HfNb3O8 (Pmmm)

This crystal was modelled from HfV3O8 (Pmmm; itself made from VO2 by substitution) by replacing V by Nb.

The geometry is from PBEsol (420 eV cutoff) under symmetry constraints. Single-point runs followed with r2SCAN. Values from the machine-learned potential SevenNet-l3i5 follow a separate relaxation.

Computing times, on virtual CPUs of a shared Intel Xeon (Granite Rapids) server
Method | k-points | One run
PBEsol | 11×5×5 | 72 s on 1 CPU
r2SCAN | 11×5×5 | 60 s on 1 CPU
SevenNet-l3i5 | n/a | 3.2 s on 1 CPU
One run is the wall time to compute the 12-atom cell from scratch, at fixed geometry with those k-points, plus any analysis of its bands, orbitals and charges, which differs between methods.

A machine-learned potential finds that this structure, once disturbed, distorts and gains at least 13 meV per atom. The density of states is a broadened average over interpolated bands, and can be 20% or more from the value at the Fermi level itself.

The crystal is orthorhombic (Pmmm). Its primitive cell in fractional coordinates:
a, b, c = 3.007, 6.93, 6.862 Å; α, β, γ = 90°, 90°, 90°
O 0 0 0.7082
O 0 0 0.2918
O 0.5 0.2926 0.5
O 0.5 0.7074 0.5
O 0 0.5 0.2037
O 0 0.5 0.7963
O 0.5 0.7996 0
O 0.5 0.2004 0
Nb 0 0 0
Nb 0.5 0 0.5
Nb 0 0.5 0.5
Hf 0.5 0.5 0

At 0 K, SevenNet-l3i5 finds it unstable, with imaginary vibration in a supercell of 24 atoms (down to 165i cm⁻¹).

Property | Method and value
Formation energy (eV/atom) | PBEsol gives −2.778
Volume per atom (Å³) | PBEsol gives 11.91, SevenNet-l3i5 gives 12.42
Bulk modulus (GPa) | SevenNet-l3i5 gives 224
Density of states within 0.4 eV of E_F (states/eV per atom) | PBEsol gives 0.45, r2SCAN gives 0.41

It has no band gap in PBEsol, and the states at the Fermi level are mainly Nb d.